Relaxed structures: YSc2N3

In YSc2N3, one N atom in 12 (site 3 of 4) was replaced by C or O. All runs used one cell of 24 atoms, in which the atoms and the lattice relaxed.

C substituting for N (site 3 of 4) in YSc2N3 (C2/m), 1 in 12, relaxed in PBE (Quantum ESPRESSO):
24
Lattice="-0.0029 6.595 0.0021 1.9101 -3.3001 -5.3968 -6.6735 -1.6476 -5.3941" pbc="T T T"
N -2.517 -3.298 -8.925
N -2.545 -0.004 -8.92
Sc -4.091 -1.643 -8.516
Sc -4.103 1.642 -8.522
Sc -1.928 -3.31 -6.788
Sc -1.925 0.009 -6.773
N -3.383 -1.644 -6.335
N -3.382 1.644 -6.327
Y -5.06 0 -5.842
Y -5.037 3.3 -5.806
Y 0.27 -1.653 -4.983
Y 0.294 1.647 -4.947
N -1.385 0.004 -4.462
N -1.384 3.292 -4.454
Sc -2.841 1.638 -4.016
Sc -2.838 4.957 -4.001
C 0.955 -1.65 -2.698
N 0.954 1.647 -2.697
Sc -0.663 0.005 -2.267
Sc -0.675 3.29 -2.272
N -2.222 1.651 -1.869
N -2.249 4.945 -1.864
N 0 0 0
N -0.001 3.298 0.001

O substituting for N (site 3 of 4) in YSc2N3 (C2/m), 1 in 12, relaxed in PBE (Quantum ESPRESSO):
24
Lattice="-0.0028 6.585 0.0005 1.9158 -3.2937 -5.3649 -6.6342 -1.6438 -5.3417" pbc="T T T"
N -2.528 -0.002 -8.867
N -2.521 -3.29 -8.85
Sc -4.014 -1.603 -8.467
Sc -4.016 1.604 -8.469
Sc -1.903 -3.294 -6.733
Sc -1.893 0.002 -6.714
N -3.367 -1.649 -6.308
N -3.364 1.652 -6.296
Y -5.019 0.001 -5.792
Y -5.016 3.295 -5.801
Y 0.295 -1.648 -4.905
Y 0.298 1.647 -4.915
N -1.357 -0.005 -4.41
N -1.354 3.297 -4.398
Sc -2.828 1.645 -3.992
Sc -2.819 4.942 -3.973
O 0.958 -1.647 -2.682
N 0.957 1.646 -2.682
Sc -0.705 0.044 -2.237
Sc -0.707 3.25 -2.239
N -2.2 4.938 -1.857
N -2.193 1.65 -1.839
N 0 0 0
N -0.001 3.292 0
